C22H15F2O6P (P1)

This crystal was derived from C22H15Cl2O6P (P1) by replacing Cl by F.

How was it computed?
The geometry is from rVV10 (our DFT code, 420 eV cutoff). Single-point runs followed with the hybrid HSE06+D3(BJ) (VASP).

Computing times, on virtual CPUs of a shared AMD EPYC server
Method | k-points | One run
rVV10 (our DFT code) | 3×3×3 | 2.3 min on 1 CPU
r2SCAN+D3(BJ) (VASP) | 3×3×3 | not given
MGGAC (VASP) | 3×3×3 | not given
DD-RSH-CAM (our DFT code) | 2×2×1 | 86 s on 1 CPU
HSE06+D3(BJ) (VASP) | 2×2×2 | not given
One run is the wall time to compute the 46-atom cell from scratch, at fixed geometry with those k-points, plus any analysis of its bands, orbitals and charges, which differs between methods. One run of DD-RSH-CAM (our DFT code) leaves out the run for its permittivity. Semilocal runs correct the energies, forces and stresses of HSE06+D3(BJ) (VASP) for a coarse k-mesh, and a single run's time leaves them out.

The formation energy's elemental references include diamond-cubic C and orthorhombic P. The HSE06+D3(BJ) k-mesh is coarse, which can put its gap about 0.05 eV off.

Where are the atoms?
The crystal is triclinic (P1). Its primitive cell in POSCAR format:
C22H15F2O6P
1.0
7.7066 0.3222 0.2526
-2.548 7.5201 -0.1694
-2.806 -2.9133 8.4332
H C O P F
15 22 6 1 2
Direct
0.8339 0.2249 0.6312
0.1884 0.2889 0.0648
0.0406 0.2898 0.2696
0.1702 0.1894 0.497
0.4715 0.1157 0.538
0.633 0.8128 0.0565
0.4519 0.4936 0.8644
0.1629 0.4276 0.632
0.0477 0.6834 0.584
0.6973 0.5119 0.2935
0.9473 0.8172 0.3555
0.1281 0.8699 0.1759
0.0476 0.6153 0.9312
0.7587 0.869 0.5718
0.5662 0.7651 0.6416
0.4126 0.2015 0.1873
0.2502 0.2519 0.1677
0.1685 0.253 0.2836
0.2441 0.2001 0.4141
0.4106 0.1559 0.4364
0.4959 0.1605 0.3233
0.6776 0.1275 0.3315
0.4414 0.9266 0.9261
0.5063 0.7854 0.9539
0.4049 0.6063 0.8449
0.241 0.5687 0.7124
0.176 0.7103 0.6851
0.2787 0.889 0.7926
0.233 0.0545 0.7774
0.7283 0.3869 0.0761
0.7736 0.5321 0.2133
0.9162 0.7057 0.2492
0.0164 0.7358 0.1484
0.9717 0.5934 0.0114
0.8278 0.4186 0.9733
0.7811 0.2707 0.8241
0.6311 0.7496 0.552
0.7145 0.1267 0.2005
0.7903 0.1084 0.4452
0.363 0.2093 0.8977
0.0991 0.059 0.6723
0.6662 0.1111 0.7894
0.8724 0.3282 0.7324
0.5336 0.1691 0.0481
0.6845 0.5944 0.5454
0.4908 0.7131 0.4061

What does the calculation predict?
Property | rVV10 | HSE06+D3(BJ)
Band gap (eV) | 3.40 | 4.60
Formation energy (eV/atom) | −0.426 | n/a
Volume per atom (Å³) | 10.85 | n/a
Bulk modulus (GPa) | 11 | n/a

In rVV10 the gap is nearly direct; the valence edge is mainly C p and O p; the conduction edge is mainly C p. The hybrid DD-RSH-CAM in our DFT code disagrees on the band gap, giving 6.40 eV. The machine-learned potential SevenNet-0+D3(BJ) has no result, as it relaxes the crystal to another structure.

What is known of its stability?
At 0 K, rVV10 finds no imaginary vibration at the zone centre.